Relaxed structures: TaCu2In

Biaxial strain was applied to TaCu2In in the (110) plane. Positive strain is tensile. The atoms and the rest of the lattice relaxed, so that the only stress is the imposed one.

TaCu2In (Fm-3m), relaxed in r2SCAN:
{"group": "Fm-3m", "cell": {"a": 6.249}, "sites": [["Cu", "8c", 0.25, 0.25, 0.25], ["In", "4b", 0, 0, 0.5], ["Ta", "4a", 0, 0, 0]]}

TaCu2In (Fm-3m), +1% biaxial strain in the (110) plane, relaxed in r2SCAN:
{"group": "Immm", "cell": {"a": 4.375, "b": 4.463, "c": 6.312}, "sites": [["Cu", "4j", 0, 0.5, 0.2495], ["In", "2c", 0, 0, 0.5], ["Ta", "2a", 0, 0, 0]]}

TaCu2In (Fm-3m), +1% biaxial strain in the (110) plane, relaxed in PBEsol:
{"group": "Immm", "cell": {"a": 4.355, "b": 4.443, "c": 6.283}, "sites": [["Cu", "4j", 0, 0.5, 0.2494], ["In", "2c", 0, 0, 0.5], ["Ta", "2a", 0, 0, 0]]}

TaCu2In (Fm-3m), +1% biaxial strain in the (110) plane, relaxed in HSE06:
{"group": "Immm", "cell": {"a": 4.395, "b": 4.479, "c": 6.334}, "sites": [["Cu", "4j", 0, 0.5, 0.2494], ["In", "2c", 0, 0, 0.5], ["Ta", "2a", 0, 0, 0]]}

TaCu2In (Fm-3m), +2% biaxial strain in the (110) plane, relaxed in r2SCAN:
{"group": "Immm", "cell": {"a": 4.334, "b": 4.507, "c": 6.374}, "sites": [["Cu", "4j", 0, 0.5, 0.2492], ["In", "2c", 0, 0, 0.5], ["Ta", "2a", 0, 0, 0]]}

TaCu2In (Fm-3m), +2% biaxial strain in the (110) plane, relaxed in PBEsol:
{"group": "Immm", "cell": {"a": 4.313, "b": 4.486, "c": 6.345}, "sites": [["Cu", "4j", 0, 0.5, 0.249], ["In", "2c", 0, 0, 0.5], ["Ta", "2a", 0, 0, 0]]}

TaCu2In (Fm-3m), +2% biaxial strain in the (110) plane, relaxed in HSE06:
{"group": "Immm", "cell": {"a": 4.355, "b": 4.523, "c": 6.396}, "sites": [["Cu", "4j", 0, 0.5, 0.249], ["In", "2c", 0, 0, 0.5], ["Ta", "2a", 0, 0, 0]]}

TaCu2In (Fm-3m), +3% biaxial strain in the (110) plane, relaxed in r2SCAN:
{"group": "Immm", "cell": {"a": 4.293, "b": 4.552, "c": 6.437}, "sites": [["Cu", "4j", 0, 0.5, 0.2491], ["In", "2c", 0, 0, 0.5], ["Ta", "2a", 0, 0, 0]]}

TaCu2In (Fm-3m), +3% biaxial strain in the (110) plane, relaxed in PBEsol:
{"group": "Immm", "cell": {"a": 4.272, "b": 4.53, "c": 6.407}, "sites": [["Cu", "4j", 0, 0.5, 0.2488], ["In", "2c", 0, 0, 0.5], ["Ta", "2a", 0, 0, 0]]}

TaCu2In (Fm-3m), +3% biaxial strain in the (110) plane, relaxed in HSE06:
{"group": "Immm", "cell": {"a": 4.317, "b": 4.567, "c": 6.459}, "sites": [["Cu", "4j", 0, 0.5, 0.2486], ["In", "2c", 0, 0, 0.5], ["Ta", "2a", 0, 0, 0]]}

TaCu2In (Fm-3m), +3% biaxial strain in the (110) plane, other dimensions held, relaxed in r2SCAN:
{"group": "Immm", "cell": {"a": 4.419, "b": 4.552, "c": 6.437}, "sites": [["Cu", "4j", 0, 0.5, 0.2496], ["In", "2c", 0, 0, 0.5], ["Ta", "2a", 0, 0, 0]]}

TaCu2In (Fm-3m), +3% biaxial strain in the (110) plane, other dimensions held, relaxed in PBEsol:
{"group": "Immm", "cell": {"a": 4.399, "b": 4.53, "c": 6.407}, "sites": [["Cu", "4j", 0, 0.5, 0.2494], ["In", "2c", 0, 0, 0.5], ["Ta", "2a", 0, 0, 0]]}

TaCu2In (Fm-3m), +3% biaxial strain in the (110) plane, other dimensions held, relaxed in HSE06:
{"group": "Immm", "cell": {"a": 4.434, "b": 4.567, "c": 6.459}, "sites": [["Cu", "4j", 0, 0.5, 0.2493], ["In", "2c", 0, 0, 0.5], ["Ta", "2a", 0, 0, 0]]}
